Relaxed structures: SrMg2Ag

In SrMg2Ag, a fraction x of the Mg atoms was replaced by In. Every composition used one cell of 8 atoms with 4 of these sites, and the atoms and the lattice relaxed.

SrMg2Ag (P4/mmm), relaxed in PBEsol:
{"group": "P4/mmm", "cell": {"a": 3.499, "c": 8.292}, "sites": [["Ag", "1a", 0, 0, 0], ["Mg", "2h", 0.5, 0.5, 0.1831], ["Sr", "1b", 0, 0, 0.5]]}
